NaBiZr2O6 (Pmm2)

This crystal was derived from KLaZr2O6 (Pmm2; itself made from BaTiO3 by substitution) by replacing K by Na, then replacing La by Bi.

Method
The geometry is from PBEsol (VASP, 520 eV cutoff) under symmetry constraints. Single-point runs followed with the hybrid HSE06@PBE (GPAW) and r2SCAN (VASP). Values from the machine-learned potential SevenNet-l3i5 follow a separate relaxation.

Computing times, on virtual CPUs of a shared server
Method | k-points | One run
PBEsol (VASP) | 7×3×6 | not given
r2SCAN (VASP) | 7×3×6 | not given
HSE06@PBE (GPAW) | 4×2×4 | 3.9 min on 4 CPUs
SevenNet-l3i5 | n/a | under 1 s on 1 CPU
One run is the wall time to compute the 10-atom cell from scratch, at fixed geometry with those k-points, plus any analysis of its bands, orbitals and charges, which differs between methods.

A machine-learned potential finds that this structure, once disturbed, distorts and gains at least 27 meV per atom. Spin-orbit coupling is left out of the properties listed below, though the crystal holds Bi.

Structure
The crystal is orthorhombic (Pmm2). Its primitive cell in fractional coordinates:
a, b, c = 4.054, 8.291, 4.202 Å; α, β, γ = 90°, 90°, 90°
O 0.5 0.7123 0.9714
O 0 0 0.9631
O 0 0.748 0.4417
O 0.5 0.2878 0.9714
O 0 0.5 0.0208
O 0 0.252 0.4417
Na 0.5 0 0.3486
Zr 0 0.7583 0.9105
Zr 0 0.2417 0.9105
Bi 0.5 0.5 0.3001

Na has 8 O at 2.59 to 2.94 Å; Zr has 6 O at 1.97 to 2.23 Å; Bi has 4 O at 2.24 to 2.34 Å.

Stability
At 0 K, SevenNet-l3i5 finds it unstable, with imaginary vibration at the zone centre (down to 52i cm⁻¹).

Properties
Property | Method and value
Band gap (eV) | PBEsol gives 3.09, HSE06@PBE gives 4.64, r2SCAN gives 3.68
Formation energy (eV/atom) | PBEsol gives −2.655, SevenNet-l3i5 gives −2.517
Volume per atom (Å³) | PBEsol gives 14.12, SevenNet-l3i5 gives 14.80
Harmonic-mean electron mass (m_e) | PBEsol gives 0.504

In PBEsol the gap is indirect; the valence edge is mainly O p; the conduction edge is mainly Bi p and O s.